Relaxed structures: YCo5

Biaxial strain was applied to YCo5 in the (10-10) plane. Positive strain is tensile. The atoms and the rest of the lattice relaxed, so that the only stress is the imposed one.

YCo5 (P6/mmm), -0.5% biaxial strain in the (10-10) plane, spin-polarized, relaxed in PBE (VASP):
{"group": "Cmmm", "cell": {"a": 4.888, "b": 8.557, "c": 3.925}, "sites": [["Co", "2c", 0, 0.5, 0.5], ["Co", "4f", 0.25, 0.25, 0.5], ["Co", "4i", 0, 0.3322, 0], ["Y", "2a", 0, 0, 0]]}

YCo5 (P6/mmm), -1% biaxial strain in the (10-10) plane, spin-polarized, relaxed in PBE (VASP):
{"group": "Cmmm", "cell": {"a": 4.863, "b": 8.604, "c": 3.905}, "sites": [["Co", "2c", 0, 0.5, 0.5], ["Co", "4f", 0.25, 0.25, 0.5], ["Co", "4i", 0, 0.331, 0], ["Y", "2a", 0, 0, 0]]}

YCo5 (P6/mmm), -1.5% biaxial strain in the (10-10) plane, spin-polarized, relaxed in PBE (VASP):
{"group": "Cmmm", "cell": {"a": 4.838, "b": 8.652, "c": 3.886}, "sites": [["Co", "2c", 0, 0.5, 0.5], ["Co", "4f", 0.25, 0.25, 0.5], ["Co", "4i", 0, 0.3305, 0], ["Y", "2a", 0, 0, 0]]}

YCo5 (P6/mmm), -1.5% biaxial strain in the (10-10) plane, other dimensions held, spin-polarized, relaxed in PBE (VASP):
{"group": "Cmmm", "cell": {"a": 4.838, "b": 8.508, "c": 3.886}, "sites": [["Co", "2c", 0, 0.5, 0.5], ["Co", "4f", 0.25, 0.25, 0.5], ["Co", "4i", 0, 0.332, 0], ["Y", "2a", 0, 0, 0]]}
